Relaxed structures: InGa3AlSb5

In InGa3AlSb5, every Sb atom was replaced by N, P or As. Each began in the structure of InGa3AlSb5, and the atoms and the lattice relaxed within its symmetry.

InGa3AlSb5 (Imm2), relaxed in r2SCAN:
{"group": "Imm2", "cell": {"a": 4.403, "b": 4.404, "c": 31.14}, "sites": [["Al", "2b", 0, 0.5, 0.1986], ["Ga", "2b", 0, 0.5, 0.0039], ["Ga", "2b", 0, 0.5, 0.6009], ["Ga", "2b", 0, 0.5, 0.7964], ["In", "2b", 0, 0.5, 0.4001], ["Sb", "2a", 0, 0, 0.1496], ["Sb", "2a", 0, 0, 0.3446], ["Sb", "2a", 0, 0, 0.5524], ["Sb", "2a", 0, 0, 0.7477], ["Sb", "2a", 0, 0, 0.9557]]}

InGa3AlSb5 (Imm2), relaxed in PBEsol:
{"group": "Imm2", "cell": {"a": 4.389, "b": 4.39, "c": 30.971}, "sites": [["Al", "2b", 0, 0.5, 0.1987], ["Ga", "2b", 0, 0.5, 0.0038], ["Ga", "2b", 0, 0.5, 0.6008], ["Ga", "2b", 0, 0.5, 0.7965], ["In", "2b", 0, 0.5, 0.4002], ["Sb", "2a", 0, 0, 0.1495], ["Sb", "2a", 0, 0, 0.3447], ["Sb", "2a", 0, 0, 0.5524], ["Sb", "2a", 0, 0, 0.7478], ["Sb", "2a", 0, 0, 0.9556]]}

InGa3AlSb5 (Imm2), relaxed in r2SCAN+D4:
{"group": "Imm2", "cell": {"a": 4.385, "b": 4.386, "c": 31.014}, "sites": [["Al", "2a", 0, 0, 0.1986], ["Ga", "2a", 0, 0, 0.0039], ["Ga", "2a", 0, 0, 0.6009], ["Ga", "2a", 0, 0, 0.7964], ["In", "2a", 0, 0, 0.4002], ["Sb", "2b", 0, 0.5, 0.1496], ["Sb", "2b", 0, 0.5, 0.3446], ["Sb", "2b", 0, 0.5, 0.5524], ["Sb", "2b", 0, 0.5, 0.7476], ["Sb", "2b", 0, 0.5, 0.9557]]}

InGa3AlN5 (Imm2), relaxed in r2SCAN:
{"group": "Imm2", "cell": {"a": 3.226, "b": 3.226, "c": 22.938}, "sites": [["Al", "2a", 0, 0, 0.1976], ["Ga", "2a", 0, 0, 0.0077], ["Ga", "2a", 0, 0, 0.6044], ["Ga", "2a", 0, 0, 0.7909], ["In", "2a", 0, 0, 0.3994], ["N", "2b", 0, 0.5, 0.1531], ["N", "2b", 0, 0.5, 0.3388], ["N", "2b", 0, 0.5, 0.556], ["N", "2b", 0, 0.5, 0.7421], ["N", "2b", 0, 0.5, 0.9599]]}

InGa3AlN5 (Imm2), relaxed in PBEsol:
{"group": "Imm2", "cell": {"a": 3.227, "b": 3.227, "c": 22.911}, "sites": [["Al", "2a", 0, 0, 0.1977], ["Ga", "2a", 0, 0, 0.0075], ["Ga", "2a", 0, 0, 0.6043], ["Ga", "2a", 0, 0, 0.7911], ["In", "2a", 0, 0, 0.3994], ["N", "2b", 0, 0.5, 0.153], ["N", "2b", 0, 0.5, 0.339], ["N", "2b", 0, 0.5, 0.5559], ["N", "2b", 0, 0.5, 0.7423], ["N", "2b", 0, 0.5, 0.9598]]}

InGa3AlN5 (Imm2), relaxed in r2SCAN+D4:
{"group": "Imm2", "cell": {"a": 3.216, "b": 3.216, "c": 22.867}, "sites": [["Al", "2a", 0, 0, 0.1976], ["Ga", "2a", 0, 0, 0.0077], ["Ga", "2a", 0, 0, 0.6044], ["Ga", "2a", 0, 0, 0.7909], ["In", "2a", 0, 0, 0.3994], ["N", "2b", 0, 0.5, 0.1531], ["N", "2b", 0, 0.5, 0.3388], ["N", "2b", 0, 0.5, 0.5561], ["N", "2b", 0, 0.5, 0.7421], ["N", "2b", 0, 0.5, 0.9599]]}

InGa3AlP5 (Imm2), relaxed in r2SCAN:
{"group": "Imm2", "cell": {"a": 3.918, "b": 3.918, "c": 27.816}, "sites": [["Al", "2a", 0, 0, 0.1983], ["Ga", "2a", 0, 0, 0.0048], ["Ga", "2a", 0, 0, 0.6014], ["Ga", "2a", 0, 0, 0.7954], ["In", "2a", 0, 0, 0.4001], ["P", "2b", 0, 0.5, 0.15], ["P", "2b", 0, 0.5, 0.3432], ["P", "2b", 0, 0.5, 0.5531], ["P", "2b", 0, 0.5, 0.7467], ["P", "2b", 0, 0.5, 0.957]]}

InGa3AlP5 (Imm2), relaxed in r2SCAN+D4:
{"group": "Imm2", "cell": {"a": 3.904, "b": 3.904, "c": 27.718}, "sites": [["Al", "2b", 0, 0.5, 0.1983], ["Ga", "2b", 0, 0.5, 0.0048], ["Ga", "2b", 0, 0.5, 0.6014], ["Ga", "2b", 0, 0.5, 0.7953], ["In", "2b", 0, 0.5, 0.4001], ["P", "2a", 0, 0, 0.15], ["P", "2a", 0, 0, 0.3432], ["P", "2a", 0, 0, 0.5531], ["P", "2a", 0, 0, 0.7467], ["P", "2a", 0, 0, 0.957]]}

InGa3AlAs5 (Imm2), relaxed in r2SCAN:
{"group": "Imm2", "cell": {"a": 4.068, "b": 4.069, "c": 28.836}, "sites": [["Al", "2a", 0, 0, 0.1985], ["As", "2b", 0, 0.5, 0.1501], ["As", "2b", 0, 0.5, 0.3436], ["As", "2b", 0, 0.5, 0.553], ["As", "2b", 0, 0.5, 0.7468], ["As", "2b", 0, 0.5, 0.9565], ["Ga", "2a", 0, 0, 0.0045], ["Ga", "2a", 0, 0, 0.6015], ["Ga", "2a", 0, 0, 0.7955], ["In", "2a", 0, 0, 0.4]]}

InGa3AlAs5 (Imm2), relaxed in r2SCAN+D4:
{"group": "Imm2", "cell": {"a": 4.053, "b": 4.053, "c": 28.726}, "sites": [["Al", "2b", 0, 0.5, 0.1984], ["As", "2a", 0, 0, 0.1501], ["As", "2a", 0, 0, 0.3435], ["As", "2a", 0, 0, 0.553], ["As", "2a", 0, 0, 0.7468], ["As", "2a", 0, 0, 0.9566], ["Ga", "2b", 0, 0.5, 0.0046], ["Ga", "2b", 0, 0.5, 0.6015], ["Ga", "2b", 0, 0.5, 0.7955], ["In", "2b", 0, 0.5, 0.4]]}
